Relaxed structures: PtTiNb2S8

One point defect at a time was put into PtTiNb2S8: Pt-on-S antisite (site 2 of 8); S interstitial; O interstitial. The perfect cell has 36 atoms. Its lattice was held, and the atoms relaxed.

PtTiNb2S8 (P3m1), relaxed in rVV10:
{"group": "P3m1", "cell": {"a": 3.474, "c": 22.837}, "sites": [["Nb", "1a", 0, 0, 0.005], ["Nb", "1a", 0, 0, 0.7479], ["Pt", "1a", 0, 0, 0.2521], ["S", "1b", "1/3", "2/3", 0.0715], ["S", "1b", "1/3", "2/3", 0.3101], ["S", "1b", "1/3", "2/3", 0.5569], ["S", "1b", "1/3", "2/3", 0.8145], ["S", "1c", "2/3", "1/3", 0.194], ["S", "1c", "2/3", "1/3", 0.4333], ["S", "1c", "2/3", "1/3", 0.6814], ["S", "1c", "2/3", "1/3", 0.9383], ["Ti", "1a", 0, 0, 0.4951]]}

A neutral Pt-on-S antisite (site 2 of 8) in PtTiNb2S8 (P3m1), 36-atom cell, relaxed in r2SCAN+D3(BJ):
{"group": "P31m", "cell": {"a": 5.933, "c": 22.785}, "sites": [["Nb", "3c", 0, 0.6454, 0.0077], ["Nb", "3c", 0, 0.6674, 0.75], ["Pt", "1a", 0, 0, 0.0763], ["Pt", "3c", 0, 0.6662, 0.2471], ["S", "1a", 0, 0, 0.3038], ["S", "1a", 0, 0, 0.5559], ["S", "1a", 0, 0, 0.8162], ["S", "2b", "1/3", "2/3", 0.0751], ["S", "2b", "1/3", "2/3", 0.3041], ["S", "2b", "1/3", "2/3", 0.5558], ["S", "2b", "1/3", "2/3", 0.8161], ["S", "3c", 0, 0.3263, 0.9424], ["S", "3c", 0, 0.3289, 0.1898], ["S", "3c", 0, 0.3333, 0.433], ["S", "3c", 0, 0.3335, 0.6841], ["Ti", "3c", 0, 0.6667, 0.4944]]}

A neutral Pt-on-S antisite (site 2 of 8) in PtTiNb2S8 (P3m1), 36-atom cell, relaxed in rVV10:
{"group": "P31m", "cell": {"a": 6.017, "c": 22.837}, "sites": [["Nb", "3c", 0, 0.6413, 0.0066], ["Nb", "3c", 0, 0.6674, 0.7491], ["Pt", "1a", 0, 0, 0.0751], ["Pt", "3c", 0, 0.6662, 0.249], ["S", "1a", 0, 0, 0.3069], ["S", "1a", 0, 0, 0.5563], ["S", "1a", 0, 0, 0.816], ["S", "2b", "1/3", "2/3", 0.0753], ["S", "2b", "1/3", "2/3", 0.3072], ["S", "2b", "1/3", "2/3", 0.5562], ["S", "2b", "1/3", "2/3", 0.8158], ["S", "3c", 0, 0.3249, 0.9408], ["S", "3c", 0, 0.3293, 0.1906], ["S", "3c", 0, 0.3333, 0.4324], ["S", "3c", 0, 0.3335, 0.6826], ["Ti", "3c", 0, 0.6667, 0.4943]]}

A neutral S interstitial in PtTiNb2S8 (P3m1), 36-atom cell, relaxed in r2SCAN+D3(BJ):
37
Lattice="0 5.9328 0 -5.138 -2.9664 0 0 0 22.7852" pbc="T T T"
Nb -3.399 -0.008 0.235
Nb -5.115 2.962 0.236
Nb -1.691 2.96 0.236
S -5.117 -0.993 1.729
S -3.405 1.973 1.729
S -1.691 4.939 1.73
S -3.477 -1.938 4.332
S -1.766 1.025 4.332
S -0.049 3.991 4.334
Pt -3.478 0.038 5.621
Pt -0.053 0.039 5.614
Pt -1.766 3.004 5.614
S -1.761 -0.954 6.902
S -3.484 2.019 6.904
S -0.058 2.018 6.904
S -3.504 -1.77 9.552
S -1.926 0.964 9.552
S -0.094 4.017 9.685
Ti -5.131 -2.778 10.795
Ti -1.865 2.877 10.795
Ti -3.537 0.072 11.294
S -0.317 1.939 12.349
S -3.544 2.283 12.349
S -1.54 4.852 12.251
S -2.868 -0.314 13.52
S -5.003 0.918 15.848
S -1.573 0.937 15.906
S -3.304 3.871 15.906
Nb -3.302 -0.064 17.391
Nb -5.018 2.891 17.379
Nb -1.581 2.911 17.379
S -5.015 -1.052 18.875
S -3.303 1.914 18.875
S -1.592 4.882 18.879
S -5.111 0.98 21.526
S -1.685 0.981 21.524
S -3.398 3.947 21.524

A neutral S interstitial in PtTiNb2S8 (P3m1), 36-atom cell, relaxed in rVV10:
37
Lattice="0 6.0165 0 -5.2104 -3.0083 0 0 0 22.8373" pbc="T T T"
Nb -3.457 -0.002 0.231
Nb -5.196 3.007 0.232
Nb -1.722 3.008 0.232
S -5.198 -1.003 1.743
S -3.461 2.006 1.743
S -1.724 5.014 1.744
S -3.516 -1.972 4.324
S -1.781 1.034 4.324
S -0.042 4.043 4.327
Pt -3.517 0.033 5.641
Pt -0.044 0.034 5.635
Pt -1.782 3.04 5.635
S -1.777 -0.972 6.95
S -3.523 2.04 6.953
S -0.048 2.042 6.953
S -3.528 -1.815 9.57
S -1.923 0.966 9.57
S -0.079 4.064 9.704
Ti -5.167 -2.829 10.829
Ti -1.864 2.892 10.829
Ti -3.565 0.06 11.319
S -1.529 4.901 12.304
S -0.299 1.95 12.399
S -3.569 2.303 12.399
S -2.899 -0.324 13.563
S -5.1 0.946 15.853
S -1.621 0.97 15.918
S -3.381 3.938 15.918
Nb -3.379 -0.047 17.423
Nb -5.121 2.943 17.402
Nb -1.629 2.974 17.402
S -5.114 -1.052 18.918
S -3.377 1.958 18.918
S -1.643 4.967 18.923
S -5.192 1 21.556
S -1.719 1 21.556
S -3.456 4.008 21.556

A neutral O interstitial in PtTiNb2S8 (P3m1), 36-atom cell, relaxed in r2SCAN+D3(BJ):
37
Lattice="0 5.9328 0 -5.138 -2.9664 0 0 0 22.7852" pbc="T T T"
Nb -3.425 -0.016 0.083
Nb -5.137 2.95 0.082
Nb -1.713 2.95 0.082
S -3.425 1.961 1.582
S 0 1.961 1.582
S -1.712 4.927 1.582
S -5.136 0.938 4.355
S -1.715 0.938 4.355
S -3.425 3.908 4.356
Pt -1.712 2.916 5.645
Pt 0 5.883 5.645
Pt -3.425 -0.05 5.651
S -3.425 1.932 6.941
S -0.002 1.925 6.942
S -1.711 4.891 6.942
S -5.026 0.89 9.763
S -1.825 0.89 9.763
S -3.425 3.922 9.824
Ti -0.099 -0.026 11.022
Ti -1.614 2.94 11.022
Ti -3.425 -0.048 11.421
S -0.153 1.795 12.539
S -1.56 4.762 12.539
S -3.425 2.278 12.622
O -3.425 0.743 13.137
S -3.425 -1.947 15.567
S -1.704 1.016 15.579
S -0.008 3.982 15.579
Nb -5.135 -2.939 17.074
Nb -3.425 0.028 17.069
Nb -1.716 2.994 17.074
S -5.137 -0.961 18.573
S -1.714 -0.961 18.573
S -3.425 2.002 18.575
S -1.713 0.974 21.366
S -3.425 3.94 21.365
S 0 3.94 21.366

A neutral O interstitial in PtTiNb2S8 (P3m1), 36-atom cell, relaxed in rVV10:
37
Lattice="0 6.0165 0 -5.2104 -3.0083 0 0 0 22.8373" pbc="T T T"
Nb -3.474 -0.005 0.085
Nb -5.209 3.006 0.085
Nb -1.738 3.006 0.085
S -3.474 2.001 1.604
S 0 2.001 1.604
S -1.736 5.01 1.604
S -5.209 0.958 4.345
S -1.738 0.958 4.345
S -3.474 3.969 4.345
Pt -3.474 -0.045 5.67
Pt -1.736 2.964 5.665
Pt 0 5.972 5.665
S -3.474 1.963 6.989
S -0.001 1.959 6.99
S -1.735 4.967 6.99
S -5.099 0.879 9.785
S -1.848 0.879 9.785
S -3.474 3.928 9.797
Ti -0.091 -0.039 11.056
Ti -1.646 2.969 11.056
Ti -3.474 -0.125 11.396
S -0.156 1.78 12.582
S -1.581 4.788 12.582
S -3.474 2.325 12.726
O -3.474 0.712 13.099
S -3.474 -1.958 15.591
S -1.729 1.044 15.593
S -0.008 4.053 15.593
Nb -5.207 -2.967 17.108
Nb -3.474 0.045 17.104
Nb -1.74 3.05 17.108
S -5.209 -0.96 18.626
S -1.738 -0.96 18.626
S -3.474 2.046 18.629
S -1.737 1 21.403
S -3.474 4.009 21.401
S 0 4.009 21.403
